Relaxed structures: In2Ga2AsSb3

Biaxial strain was applied to In2Ga2AsSb3 in the (100) plane. Positive strain is tensile. Indices refer to the conventional cell of the ordered crystal (Pmm2). On the tetragonal axes of the simpler crystal in which As and Sb aren't told apart, (100) is of the type {100}. The atoms and the rest of the lattice relaxed, so that the only stress is the imposed one.

In2Ga2AsSb3 (Pmm2), relaxed in SG4 (VASP):
{"group": "Pmm2", "cell": {"a": 4.376, "b": 4.391, "c": 12.42}, "sites": [["As", "1c", 0.5, 0, 0.384], ["Ga", "1a", 0, 0, 0.0045], ["Ga", "1a", 0, 0, 0.4874], ["In", "1d", 0.5, 0.5, 0.2637], ["In", "1d", 0.5, 0.5, 0.7455], ["Sb", "1b", 0, 0.5, 0.1242], ["Sb", "1b", 0, 0.5, 0.607], ["Sb", "1c", 0.5, 0, 0.8837]]}

In2Ga2AsSb3 (Pmm2), relaxed in rev-vdW-DF2 (CP2K):
{"group": "Pmm2", "cell": {"a": 4.465, "b": 4.476, "c": 12.658}, "sites": [["As", "1c", 0.5, 0, 0.3832], ["Ga", "1a", 0, 0, 0.0052], ["Ga", "1a", 0, 0, 0.4876], ["In", "1d", 0.5, 0.5, 0.2629], ["In", "1d", 0.5, 0.5, 0.7454], ["Sb", "1b", 0, 0.5, 0.1248], ["Sb", "1b", 0, 0.5, 0.6074], ["Sb", "1c", 0.5, 0, 0.8836]]}

In2Ga2AsSb3 (Pmm2), -2% biaxial strain in the (100) plane, relaxed in r2SCAN (our DFT code):
{"group": "Pmm2", "cell": {"a": 4.328, "b": 4.463, "c": 12.256}, "sites": [["As", "1b", 0, 0.5, 0.6146], ["Ga", "1a", 0, 0, 0.5136], ["Ga", "1a", 0, 0, 0.9968], ["In", "1d", 0.5, 0.5, 0.2564], ["In", "1d", 0.5, 0.5, 0.738], ["Sb", "1b", 0, 0.5, 0.1148], ["Sb", "1c", 0.5, 0, 0.3916], ["Sb", "1c", 0.5, 0, 0.8742]]}

In2Ga2AsSb3 (Pmm2), -2% biaxial strain in the (100) plane, relaxed in PBEsol (our DFT code):
{"group": "Pmm2", "cell": {"a": 4.304, "b": 4.456, "c": 12.187}, "sites": [["As", "1b", 0, 0.5, 0.6142], ["Ga", "1a", 0, 0, 0.5142], ["Ga", "1a", 0, 0, 0.9971], ["In", "1d", 0.5, 0.5, 0.2567], ["In", "1d", 0.5, 0.5, 0.7381], ["Sb", "1b", 0, 0.5, 0.1145], ["Sb", "1c", 0.5, 0, 0.3913], ["Sb", "1c", 0.5, 0, 0.8738]]}

In2Ga2AsSb3 (Pmm2), -2% biaxial strain in the (100) plane, relaxed in SG4 (VASP):
{"group": "Pmm2", "cell": {"a": 4.303, "b": 4.451, "c": 12.171}, "sites": [["As", "1b", 0, 0.5, 0.6139], ["Ga", "1a", 0, 0, 0.5145], ["Ga", "1a", 0, 0, 0.997], ["In", "1d", 0.5, 0.5, 0.2568], ["In", "1d", 0.5, 0.5, 0.7378], ["Sb", "1b", 0, 0.5, 0.1144], ["Sb", "1c", 0.5, 0, 0.3917], ["Sb", "1c", 0.5, 0, 0.8738]]}

In2Ga2AsSb3 (Pmm2), -2% biaxial strain in the (100) plane, relaxed in rev-vdW-DF2 (CP2K):
{"group": "Pmm2", "cell": {"a": 4.384, "b": 4.538, "c": 12.409}, "sites": [["As", "1b", 0, 0.5, 0.6144], ["Ga", "1a", 0, 0, 0.5136], ["Ga", "1a", 0, 0, 0.9972], ["In", "1d", 0.5, 0.5, 0.2567], ["In", "1d", 0.5, 0.5, 0.7384], ["Sb", "1b", 0, 0.5, 0.1148], ["Sb", "1c", 0.5, 0, 0.3911], ["Sb", "1c", 0.5, 0, 0.8738]]}

In2Ga2AsSb3 (Pmm2), -1% biaxial strain in the (100) plane, relaxed in r2SCAN (our DFT code):
{"group": "Pmm2", "cell": {"a": 4.372, "b": 4.424, "c": 12.381}, "sites": [["As", "1b", 0, 0.5, 0.6157], ["Ga", "1a", 0, 0, 0.5125], ["Ga", "1a", 0, 0, 0.9961], ["In", "1d", 0.5, 0.5, 0.2551], ["In", "1d", 0.5, 0.5, 0.7374], ["Sb", "1b", 0, 0.5, 0.1157], ["Sb", "1c", 0.5, 0, 0.3922], ["Sb", "1c", 0.5, 0, 0.8753]]}

In2Ga2AsSb3 (Pmm2), -1% biaxial strain in the (100) plane, relaxed in PBEsol (our DFT code):
{"group": "Pmm2", "cell": {"a": 4.348, "b": 4.418, "c": 12.312}, "sites": [["As", "1b", 0, 0.5, 0.6153], ["Ga", "1a", 0, 0, 0.5132], ["Ga", "1a", 0, 0, 0.9963], ["In", "1d", 0.5, 0.5, 0.2555], ["In", "1d", 0.5, 0.5, 0.7373], ["Sb", "1b", 0, 0.5, 0.1155], ["Sb", "1c", 0.5, 0, 0.392], ["Sb", "1c", 0.5, 0, 0.8748]]}

In2Ga2AsSb3 (Pmm2), -1% biaxial strain in the (100) plane, relaxed in SG4 (VASP):
{"group": "Pmm2", "cell": {"a": 4.347, "b": 4.412, "c": 12.295}, "sites": [["As", "1b", 0, 0.5, 0.6151], ["Ga", "1a", 0, 0, 0.5134], ["Ga", "1a", 0, 0, 0.9962], ["In", "1d", 0.5, 0.5, 0.2556], ["In", "1d", 0.5, 0.5, 0.737], ["Sb", "1b", 0, 0.5, 0.1154], ["Sb", "1c", 0.5, 0, 0.3924], ["Sb", "1c", 0.5, 0, 0.8748]]}

In2Ga2AsSb3 (Pmm2), -1% biaxial strain in the (100) plane, relaxed in rev-vdW-DF2 (CP2K):
{"group": "Pmm2", "cell": {"a": 4.429, "b": 4.5, "c": 12.535}, "sites": [["As", "1b", 0, 0.5, 0.6153], ["Ga", "1a", 0, 0, 0.5124], ["Ga", "1a", 0, 0, 0.997], ["In", "1d", 0.5, 0.5, 0.2555], ["In", "1d", 0.5, 0.5, 0.7375], ["Sb", "1b", 0, 0.5, 0.116], ["Sb", "1c", 0.5, 0, 0.3915], ["Sb", "1c", 0.5, 0, 0.8749]]}

In2Ga2AsSb3 (Pmm2), +1% biaxial strain in the (100) plane, relaxed in r2SCAN (our DFT code):
{"group": "Pmm2", "cell": {"a": 4.368, "b": 4.46, "c": 12.631}, "sites": [["As", "1c", 0.5, 0, 0.3828], ["Ga", "1a", 0, 0, 0.005], ["Ga", "1a", 0, 0, 0.4887], ["In", "1d", 0.5, 0.5, 0.2637], ["In", "1d", 0.5, 0.5, 0.7466], ["Sb", "1b", 0, 0.5, 0.1234], ["Sb", "1b", 0, 0.5, 0.6068], ["Sb", "1c", 0.5, 0, 0.883]]}

In2Ga2AsSb3 (Pmm2), +1% biaxial strain in the (100) plane, relaxed in PBEsol (our DFT code):
{"group": "Pmm2", "cell": {"a": 4.35, "b": 4.436, "c": 12.56}, "sites": [["As", "1c", 0.5, 0, 0.383], ["Ga", "1a", 0, 0, 0.005], ["Ga", "1a", 0, 0, 0.4884], ["In", "1d", 0.5, 0.5, 0.264], ["In", "1d", 0.5, 0.5, 0.7465], ["Sb", "1b", 0, 0.5, 0.1235], ["Sb", "1b", 0, 0.5, 0.6068], ["Sb", "1c", 0.5, 0, 0.8828]]}

In2Ga2AsSb3 (Pmm2), +1% biaxial strain in the (100) plane, relaxed in SG4 (VASP):
{"group": "Pmm2", "cell": {"a": 4.342, "b": 4.435, "c": 12.543}, "sites": [["As", "1c", 0.5, 0, 0.3831], ["Ga", "1a", 0, 0, 0.0052], ["Ga", "1a", 0, 0, 0.4882], ["In", "1d", 0.5, 0.5, 0.2643], ["In", "1d", 0.5, 0.5, 0.7465], ["Sb", "1b", 0, 0.5, 0.1234], ["Sb", "1b", 0, 0.5, 0.6064], ["Sb", "1c", 0.5, 0, 0.8828]]}

In2Ga2AsSb3 (Pmm2), +1% biaxial strain in the (100) plane, relaxed in rev-vdW-DF2 (CP2K):
{"group": "Pmm2", "cell": {"a": 4.433, "b": 4.518, "c": 12.788}, "sites": [["As", "1c", 0.5, 0, 0.3821], ["Ga", "1a", 0, 0, 0.0064], ["Ga", "1a", 0, 0, 0.4879], ["In", "1d", 0.5, 0.5, 0.2635], ["In", "1d", 0.5, 0.5, 0.7463], ["Sb", "1b", 0, 0.5, 0.1241], ["Sb", "1b", 0, 0.5, 0.6066], ["Sb", "1c", 0.5, 0, 0.8831]]}

In2Ga2AsSb3 (Pmm2), +2% biaxial strain in the (100) plane, relaxed in r2SCAN (our DFT code):
{"group": "Pmm2", "cell": {"a": 4.344, "b": 4.504, "c": 12.756}, "sites": [["As", "1c", 0.5, 0, 0.3823], ["Ga", "1a", 0, 0, 0.0053], ["Ga", "1a", 0, 0, 0.4892], ["In", "1d", 0.5, 0.5, 0.2641], ["In", "1d", 0.5, 0.5, 0.7473], ["Sb", "1b", 0, 0.5, 0.1229], ["Sb", "1b", 0, 0.5, 0.6065], ["Sb", "1c", 0.5, 0, 0.8824]]}

In2Ga2AsSb3 (Pmm2), +2% biaxial strain in the (100) plane, relaxed in PBEsol (our DFT code):
{"group": "Pmm2", "cell": {"a": 4.326, "b": 4.48, "c": 12.685}, "sites": [["As", "1c", 0.5, 0, 0.3824], ["Ga", "1a", 0, 0, 0.0055], ["Ga", "1a", 0, 0, 0.489], ["In", "1d", 0.5, 0.5, 0.2644], ["In", "1d", 0.5, 0.5, 0.7472], ["Sb", "1b", 0, 0.5, 0.1229], ["Sb", "1b", 0, 0.5, 0.6065], ["Sb", "1c", 0.5, 0, 0.8822]]}

In2Ga2AsSb3 (Pmm2), +2% biaxial strain in the (100) plane, relaxed in SG4 (VASP):
{"group": "Pmm2", "cell": {"a": 4.316, "b": 4.479, "c": 12.667}, "sites": [["As", "1c", 0.5, 0, 0.3824], ["Ga", "1a", 0, 0, 0.0057], ["Ga", "1a", 0, 0, 0.4888], ["In", "1d", 0.5, 0.5, 0.2648], ["In", "1d", 0.5, 0.5, 0.7472], ["Sb", "1b", 0, 0.5, 0.1228], ["Sb", "1b", 0, 0.5, 0.6061], ["Sb", "1c", 0.5, 0, 0.8822]]}

In2Ga2AsSb3 (Pmm2), +2% biaxial strain in the (100) plane, relaxed in rev-vdW-DF2 (CP2K):
{"group": "Pmm2", "cell": {"a": 4.401, "b": 4.563, "c": 12.915}, "sites": [["As", "1c", 0.5, 0, 0.3814], ["Ga", "1a", 0, 0, 0.0069], ["Ga", "1a", 0, 0, 0.4882], ["In", "1d", 0.5, 0.5, 0.2643], ["In", "1d", 0.5, 0.5, 0.7473], ["Sb", "1b", 0, 0.5, 0.1234], ["Sb", "1b", 0, 0.5, 0.6061], ["Sb", "1c", 0.5, 0, 0.8824]]}

In2Ga2AsSb3 (Pmm2), +2% biaxial strain in the (100) plane, other dimensions held, relaxed in r2SCAN (our DFT code):
{"group": "Pmm2", "cell": {"a": 4.394, "b": 4.504, "c": 12.756}, "sites": [["As", "1c", 0.5, 0, 0.3826], ["Ga", "1a", 0, 0, 0.005], ["Ga", "1a", 0, 0, 0.4889], ["In", "1d", 0.5, 0.5, 0.2636], ["In", "1d", 0.5, 0.5, 0.7468], ["Sb", "1b", 0, 0.5, 0.1233], ["Sb", "1b", 0, 0.5, 0.607], ["Sb", "1c", 0.5, 0, 0.8827]]}

In2Ga2AsSb3 (Pmm2), +2% biaxial strain in the (100) plane, other dimensions held, relaxed in PBEsol (our DFT code):
{"group": "Pmm2", "cell": {"a": 4.386, "b": 4.48, "c": 12.685}, "sites": [["As", "1c", 0.5, 0, 0.3827], ["Ga", "1a", 0, 0, 0.005], ["Ga", "1a", 0, 0, 0.4887], ["In", "1d", 0.5, 0.5, 0.2638], ["In", "1d", 0.5, 0.5, 0.7466], ["Sb", "1b", 0, 0.5, 0.1235], ["Sb", "1b", 0, 0.5, 0.6071], ["Sb", "1c", 0.5, 0, 0.8826]]}

In2Ga2AsSb3 (Pmm2), +2% biaxial strain in the (100) plane, other dimensions held, relaxed in SG4 (VASP):
{"group": "Pmm2", "cell": {"a": 4.375, "b": 4.479, "c": 12.667}, "sites": [["As", "1c", 0.5, 0, 0.3828], ["Ga", "1a", 0, 0, 0.0052], ["Ga", "1a", 0, 0, 0.4885], ["In", "1d", 0.5, 0.5, 0.2641], ["In", "1d", 0.5, 0.5, 0.7467], ["Sb", "1b", 0, 0.5, 0.1234], ["Sb", "1b", 0, 0.5, 0.6067], ["Sb", "1c", 0.5, 0, 0.8827]]}

In2Ga2AsSb3 (Pmm2), +2% biaxial strain in the (100) plane, other dimensions held, relaxed in rev-vdW-DF2 (CP2K):
{"group": "Pmm2", "cell": {"a": 4.468, "b": 4.563, "c": 12.915}, "sites": [["As", "1c", 0.5, 0, 0.3817], ["Ga", "1a", 0, 0, 0.0067], ["Ga", "1a", 0, 0, 0.4879], ["In", "1d", 0.5, 0.5, 0.2633], ["In", "1d", 0.5, 0.5, 0.7464], ["Sb", "1b", 0, 0.5, 0.1243], ["Sb", "1b", 0, 0.5, 0.6067], ["Sb", "1c", 0.5, 0, 0.8829]]}
